Relaxed structures: Sn3SSeTe

Biaxial strain was applied to Sn3SSeTe in the (100) plane. Positive strain is tensile. The atoms and the rest of the lattice relaxed, so that the only stress is the imposed one.

Sn3SSeTe (I4mm), -2% biaxial strain in the (100) plane, relaxed in PBEsol (VASP):
{"group": "Imm2", "cell": {"a": 4.167, "b": 4.333, "c": 17.782}, "sites": [["S", "2b", 0, 0.5, 0.1643], ["Se", "2b", 0, 0.5, 0.8334], ["Sn", "2b", 0, 0.5, 0.0086], ["Sn", "2b", 0, 0.5, 0.3245], ["Sn", "2b", 0, 0.5, 0.6725], ["Te", "2b", 0, 0.5, 0.4967]]}

Sn3SSeTe (I4mm), -1% biaxial strain in the (100) plane, relaxed in PBEsol (VASP):
{"group": "Imm2", "cell": {"a": 4.21, "b": 4.285, "c": 17.964}, "sites": [["S", "2a", 0, 0, 0.1642], ["Se", "2a", 0, 0, 0.8308], ["Sn", "2a", 0, 0, 0.0119], ["Sn", "2a", 0, 0, 0.3252], ["Sn", "2a", 0, 0, 0.6731], ["Te", "2a", 0, 0, 0.4948]]}

Sn3SSeTe (I4mm), +1% biaxial strain in the (100) plane, relaxed in PBEsol (VASP):
{"group": "Imm2", "cell": {"a": 4.221, "b": 4.295, "c": 18.326}, "sites": [["S", "2b", 0, 0.5, 0.8354], ["Se", "2b", 0, 0.5, 0.1735], ["Sn", "2b", 0, 0.5, 0.3264], ["Sn", "2b", 0, 0.5, 0.6738], ["Sn", "2b", 0, 0.5, 0.9833], ["Te", "2b", 0, 0.5, 0.5075]]}

Sn3SSeTe (I4mm), +2% biaxial strain in the (100) plane, relaxed in PBEsol (VASP):
{"group": "Imm2", "cell": {"a": 4.187, "b": 4.338, "c": 18.508}, "sites": [["S", "2a", 0, 0, 0.835], ["Se", "2a", 0, 0, 0.1755], ["Sn", "2a", 0, 0, 0.3262], ["Sn", "2a", 0, 0, 0.6736], ["Sn", "2a", 0, 0, 0.9811], ["Te", "2a", 0, 0, 0.5086]]}

Sn3SSeTe (I4mm), +2% biaxial strain in the (100) plane, other dimensions held, relaxed in PBEsol (VASP):
{"group": "Imm2", "cell": {"a": 4.252, "b": 4.338, "c": 18.508}, "sites": [["S", "2a", 0, 0, 0.8356], ["Se", "2a", 0, 0, 0.1755], ["Sn", "2a", 0, 0, 0.326], ["Sn", "2a", 0, 0, 0.6732], ["Sn", "2a", 0, 0, 0.9816], ["Te", "2a", 0, 0, 0.5082]]}
